Relaxed structures: HfTi4Se10

In HfTi4Se10, one Ti atom in 12 (site 2 of 2) was replaced by Sb or Ta. All runs used one cell of 45 atoms, in which the atoms and the lattice relaxed.

Sb substituting for Ti (site 2 of 2) in HfTi4Se10 (P-3m1), 1 in 12, relaxed in PBE+D3(BJ) (VASP):
{"group": "P31m", "cell": {"a": 6.195, "c": 29.358}, "sites": [["Hf", "1a", 0, 0, 0.4995], ["Hf", "2b", "1/3", "2/3", 0.4995], ["Sb", "1a", 0, 0, 0.9015], ["Se", "3c", 0, 0.3333, 0.7542], ["Se", "3c", 0, 0.3333, 0.3481], ["Se", "3c", 0, 0.3333, 0.5556], ["Se", "3c", 0, 0.3334, 0.1515], ["Se", "3c", 0, 0.3596, 0.9552], ["Se", "3c", 0, 0.6409, 0.8476], ["Se", "3c", 0, 0.6666, 0.651], ["Se", "3c", 0, 0.6666, 0.2449], ["Se", "3c", 0, 0.6667, 0.4435], ["Se", "3c", 0, 0.6667, 0.0484], ["Ti", "1a", 0, 0, 0.1001], ["Ti", "1a", 0, 0, 0.2965], ["Ti", "1a", 0, 0, 0.7024], ["Ti", "2b", "1/3", "2/3", 0.0999], ["Ti", "2b", "1/3", "2/3", 0.2966], ["Ti", "2b", "1/3", "2/3", 0.7027], ["Ti", "2b", "1/3", "2/3", 0.9013]]}

Ta substituting for Ti (site 2 of 2) in HfTi4Se10 (P-3m1), 1 in 12, relaxed in PBE+D3(BJ) (VASP):
{"group": "P31m", "cell": {"a": 6.118, "c": 29.518}, "sites": [["Hf", "1a", 0, 0, 0.4997], ["Hf", "2b", "1/3", "2/3", 0.4997], ["Se", "3c", 0, 0.3331, 0.7547], ["Se", "3c", 0, 0.3333, 0.3485], ["Se", "3c", 0, 0.3333, 0.5561], ["Se", "3c", 0, 0.3334, 0.1516], ["Se", "3c", 0, 0.3359, 0.9544], ["Se", "3c", 0, 0.6641, 0.8481], ["Se", "3c", 0, 0.6666, 0.6509], ["Se", "3c", 0, 0.6667, 0.2447], ["Se", "3c", 0, 0.6667, 0.4433], ["Se", "3c", 0, 0.6669, 0.0478], ["Ta", "1a", 0, 0, 0.9012], ["Ti", "1a", 0, 0, 0.0997], ["Ti", "1a", 0, 0, 0.2966], ["Ti", "1a", 0, 0, 0.7027], ["Ti", "2b", "1/3", "2/3", 0.0997], ["Ti", "2b", "1/3", "2/3", 0.2966], ["Ti", "2b", "1/3", "2/3", 0.7027], ["Ti", "2b", "1/3", "2/3", 0.9013]]}
